Relaxed structures: GeIn2Te4

Biaxial strain was applied to a sheet of GeIn2Te4 in its plane. Positive strain is tensile. Only the atoms relaxed in the strained cells.

A sheet of GeIn2Te4, -1.5% biaxial strain in its plane, relaxed in r2SCAN (VASP):
7
Lattice="-2.0947 -3.6282 0 4.1895 0 0 0 0 23.3492" pbc="T T F"
Te 0 0 6.424
In 2.095 -1.209 7.935
Te 0 -2.419 9.979
Ge 0 0 11.675
Te 2.095 -1.209 13.37
In 0 -2.419 15.414
Te 0 0 16.925

A sheet of GeIn2Te4, -1.5% biaxial strain in its plane, relaxed in PBEsol (Quantum ESPRESSO):
7
Lattice="-2.0717 -3.5883 0 4.1434 0 0 0 0 23.3492" pbc="T T F"
Te 0 0 6.457
In 2.072 -1.196 7.983
Te 0 -2.392 10
Ge 0 0 11.675
Te 2.072 -1.196 13.349
In 0 -2.392 15.366
Te 0 0 16.893

A sheet of GeIn2Te4, -0.75% biaxial strain in its plane, relaxed in r2SCAN (VASP):
7
Lattice="-2.1107 -3.6558 0 4.2214 0 0 0 0 23.3492" pbc="T T F"
Te 0 0 6.456
In 2.111 -1.219 7.952
Te 0 -2.437 9.99
Ge 0 0 11.675
Te 2.111 -1.219 13.359
In 0 -2.437 15.398
Te 0 0 16.893

A sheet of GeIn2Te4, -0.75% biaxial strain in its plane, relaxed in PBEsol (Quantum ESPRESSO):
7
Lattice="-2.0875 -3.6156 0 4.1749 0 0 0 0 23.3492" pbc="T T F"
Te 0 0 6.495
In 2.087 -1.205 8.006
Te 0 -2.41 10.015
Ge 0 0 11.675
Te 2.087 -1.205 13.334
In 0 -2.41 15.343
Te 0 0 16.854

A sheet of GeIn2Te4, +0.75% biaxial strain in its plane, relaxed in r2SCAN (VASP):
7
Lattice="-2.1426 -3.711 0 4.2851 0 0 0 0 23.3492" pbc="T T F"
Te 0 0 6.532
In 2.143 -1.237 7.996
Te 0 -2.474 10.02
Ge 0 0 11.675
Te 2.143 -1.237 13.329
In 0 -2.474 15.353
Te 0 0 16.817

A sheet of GeIn2Te4, +0.75% biaxial strain in its plane, relaxed in PBEsol (Quantum ESPRESSO):
7
Lattice="-2.119 -3.6702 0 4.238 0 0 0 0 23.3492" pbc="T T F"
Te 0 0 6.577
In 2.119 -1.223 8.054
Te 0 -2.447 10.048
Ge 0 0 11.675
Te 2.119 -1.223 13.301
In 0 -2.447 15.295
Te 0 0 16.772

A sheet of GeIn2Te4, +1.5% biaxial strain in its plane, relaxed in r2SCAN (VASP):
7
Lattice="-2.1585 -3.7387 0 4.317 0 0 0 0 23.3492" pbc="T T F"
Te 0 0 6.565
In 2.159 -1.246 8.013
Te 0 -2.492 10.033
Ge 0 0 11.675
Te 2.159 -1.246 13.317
In 0 -2.492 15.336
Te 0 0 16.784

A sheet of GeIn2Te4, +1.5% biaxial strain in its plane, relaxed in PBEsol (Quantum ESPRESSO):
7
Lattice="-2.1348 -3.6976 0 4.2696 0 0 0 0 23.3492" pbc="T T F"
Te 0 0 6.622
In 2.135 -1.233 8.082
Te 0 -2.465 10.068
Ge 0 0 11.675
Te 2.135 -1.233 13.282
In 0 -2.465 15.267
Te 0 0 16.727
